Relaxed structures: CaTa2O6

One point defect at a time was put into CaTa2O6: Ta-on-Ca antisite; O interstitial. The perfect cell has 36 atoms. Its lattice was held, and the atoms relaxed.

CaTa2O6 (C2/m), relaxed in r2SCAN+D3(BJ):
{"group": "C2/m", "cell": {"a": 9.946, "b": 3.809, "c": 7.2, "beta": 116.1}, "sites": [["Ca", "2a", 0, 0, 0], ["O", "4i", 0.0152, 0, 0.6865], ["O", "4i", 0.163, 0.5, 0.1186], ["O", "4i", 0.2006, 0.5, 0.5669], ["Ta", "4i", 0.1787, 0, 0.6271]]}

A neutral Ta-on-Ca antisite in CaTa2O6 (C2/m), 36-atom cell, relaxed in r2SCAN:
{"group": "C2/m", "cell": {"a": 14.482, "b": 7.633, "c": 9.977, "beta": 116.11}, "sites": [["Ca", "2b", 0, 0.5, 0], ["Ca", "4h", 0, 0.2437, 0.5], ["O", "4i", 0.0527, 0.5, 0.663], ["O", "4i", 0.0647, 0, 0.6582], ["O", "4i", 0.1356, 0, 0.9729], ["O", "4i", 0.161, 0.5, 0.9833], ["O", "4i", 0.1971, 0.5, 0.2786], ["O", "4i", 0.233, 0, 0.3134], ["O", "8j", 0.0638, 0.1968, 0.1538], ["O", "8j", 0.1581, 0.2413, 0.4861], ["O", "8j", 0.216, 0.25, 0.8016], ["Ta", "2a", 0, 0, 0], ["Ta", "4i", 0.1823, 0.5, 0.8111], ["Ta", "4i", 0.186, 0, 0.826], ["Ta", "8j", 0.1901, 0.2475, 0.3237]]}

A neutral Ta-on-Ca antisite in CaTa2O6 (C2/m), 36-atom cell, relaxed in PBEsol:
{"group": "C2/m", "cell": {"a": 14.451, "b": 7.623, "c": 9.962, "beta": 116.34}, "sites": [["Ca", "2b", 0, 0.5, 0], ["Ca", "4h", 0, 0.2436, 0.5], ["O", "4i", 0.0524, 0.5, 0.6617], ["O", "4i", 0.0645, 0, 0.6569], ["O", "4i", 0.1354, 0, 0.973], ["O", "4i", 0.1601, 0.5, 0.9833], ["O", "4i", 0.1975, 0.5, 0.278], ["O", "4i", 0.2334, 0, 0.314], ["O", "8j", 0.0639, 0.1956, 0.1532], ["O", "8j", 0.1578, 0.2417, 0.4863], ["O", "8j", 0.2163, 0.2499, 0.802], ["Ta", "2a", 0, 0, 0], ["Ta", "4i", 0.1828, 0.5, 0.8115], ["Ta", "4i", 0.1866, 0, 0.8263], ["Ta", "8j", 0.191, 0.2477, 0.3243]]}

A neutral Ta-on-Ca antisite in CaTa2O6 (C2/m), 36-atom cell, relaxed in r2SCAN+D3(BJ):
{"group": "C2/m", "cell": {"a": 14.4, "b": 7.618, "c": 9.946, "beta": 116.1}, "sites": [["Ca", "2b", 0, 0.5, 0], ["Ca", "4h", 0, 0.244, 0.5], ["O", "4i", 0.0515, 0.5, 0.663], ["O", "4i", 0.0632, 0, 0.6588], ["O", "4i", 0.1367, 0, 0.9751], ["O", "4i", 0.1604, 0.5, 0.9837], ["O", "4i", 0.1969, 0.5, 0.2783], ["O", "4i", 0.2328, 0, 0.3135], ["O", "8j", 0.0627, 0.1972, 0.1538], ["O", "8j", 0.1579, 0.241, 0.4868], ["O", "8j", 0.2158, 0.25, 0.8015], ["Ta", "2a", 0, 0, 0], ["Ta", "4i", 0.1819, 0.5, 0.8113], ["Ta", "4i", 0.1858, 0, 0.8258], ["Ta", "8j", 0.1898, 0.2475, 0.3237]]}

A neutral O interstitial in CaTa2O6 (C2/m), 36-atom cell, relaxed in r2SCAN:
37
Lattice="0 7.6333 0 3.1972 3.8166 -6.497 -9.9768 0 -0.0168" pbc="T T T"
Ca -1.751 5.686 -6.496
Ca -6.72 7.584 -6.481
Ca -6.772 11.4 -6.499
Ca -1.575 9.615 -6.4
O -0.425 3.869 -5.707
O -5.574 5.641 -5.672
O -0.468 7.576 -5.682
O -5.533 9.507 -5.707
O -2.933 5.661 -4.45
O -2.92 9.488 -4.477
O 2.11 3.715 -4.366
O 2.089 7.596 -4.42
Ta -4.749 5.655 -4.056
Ta -4.735 9.484 -4.076
Ta 0.259 3.797 -4.014
Ta 0.276 7.596 -4.035
O -5.137 3.752 -3.682
O -5.161 7.572 -3.684
O -0.178 9.516 -3.719
O -0.148 5.698 -3.645
O -6.54 1.852 -2.805
O -1.586 3.781 -2.842
O -6.608 5.65 -2.81
O -1.557 7.596 -2.803
Ta -7.017 3.726 -2.455
Ta -1.982 1.868 -2.433
Ta -1.987 5.69 -2.428
Ta -6.948 7.559 -2.408
O -8.862 3.819 -2.078
O -3.788 1.826 -2.05
O -3.799 5.713 -2.033
O -8.765 7.619 -2.015
O -5.647 3.916 -1.008
O -1.202 1.882 -0.795
O -1.235 5.669 -0.773
O -6.14 7.56 -0.782
O -6.899 3.322 -0.483

A neutral O interstitial in CaTa2O6 (C2/m), 36-atom cell, relaxed in PBEsol:
37
Lattice="0 7.6233 0 3.2045 3.8116 -6.476 -9.9619 0 0.0019" pbc="T T T"
Ca -1.738 5.675 -6.467
Ca -6.748 11.386 -6.461
Ca -6.7 7.576 -6.441
Ca -1.558 9.605 -6.368
O -0.424 3.867 -5.688
O -0.465 7.567 -5.662
O -5.527 9.495 -5.677
O -5.562 5.636 -5.647
O -2.904 9.477 -4.455
O 2.116 3.708 -4.357
O -2.918 5.655 -4.428
O 2.098 7.587 -4.408
Ta 0.264 3.791 -3.992
Ta -4.735 5.648 -4.025
Ta 0.281 7.585 -4.011
Ta -4.721 9.471 -4.045
O -5.125 3.747 -3.655
O -5.146 7.562 -3.658
O -0.173 9.503 -3.7
O -0.147 5.691 -3.628
O -6.523 1.847 -2.784
O -1.577 3.776 -2.829
O -6.587 5.643 -2.79
O -1.549 7.586 -2.79
Ta -1.975 1.866 -2.426
Ta -6.999 3.721 -2.437
Ta -1.98 5.683 -2.42
Ta -6.932 7.548 -2.392
O -3.784 1.823 -2.031
O -8.846 3.822 -2.049
O -3.795 5.704 -2.014
O -8.751 7.599 -1.986
O -5.629 3.907 -0.985
O -1.188 1.88 -0.785
O -1.223 5.661 -0.762
O -6.117 7.549 -0.763
O -6.881 3.319 -0.468

A neutral O interstitial in CaTa2O6 (C2/m), 36-atom cell, relaxed in r2SCAN+D3(BJ):
37
Lattice="0 7.618 0 3.1829 3.809 -6.4582 -9.9456 0 -0.0232" pbc="T T T"
Ca -1.747 5.676 -6.46
Ca -6.766 11.375 -6.471
Ca -6.701 7.568 -6.446
Ca -1.563 9.598 -6.36
O -0.41 3.868 -5.695
O -5.559 5.621 -5.661
O -0.457 7.56 -5.668
O -5.516 9.493 -5.696
O -2.907 9.466 -4.458
O -2.92 5.649 -4.43
O 2.089 7.585 -4.395
O 2.108 3.705 -4.342
Ta -4.722 9.465 -4.065
Ta 0.259 3.791 -3.999
Ta -4.736 5.642 -4.044
Ta 0.276 7.581 -4.017
O -5.121 3.744 -3.662
O -5.148 7.557 -3.675
O -0.18 9.498 -3.705
O -0.151 5.688 -3.628
O -6.521 1.847 -2.789
O -1.585 3.773 -2.83
O -6.588 5.639 -2.801
O -1.552 7.581 -2.781
Ta -1.98 1.866 -2.416
Ta -6.997 3.718 -2.438
Ta -1.986 5.679 -2.411
Ta -6.927 7.542 -2.391
O -8.84 3.822 -2.07
O -3.786 1.82 -2.04
O -3.798 5.703 -2.023
O -8.744 7.597 -2.006
O -5.641 3.917 -0.985
O -1.206 1.884 -0.776
O -1.245 5.651 -0.752
O -6.123 7.542 -0.763
O -6.886 3.305 -0.467
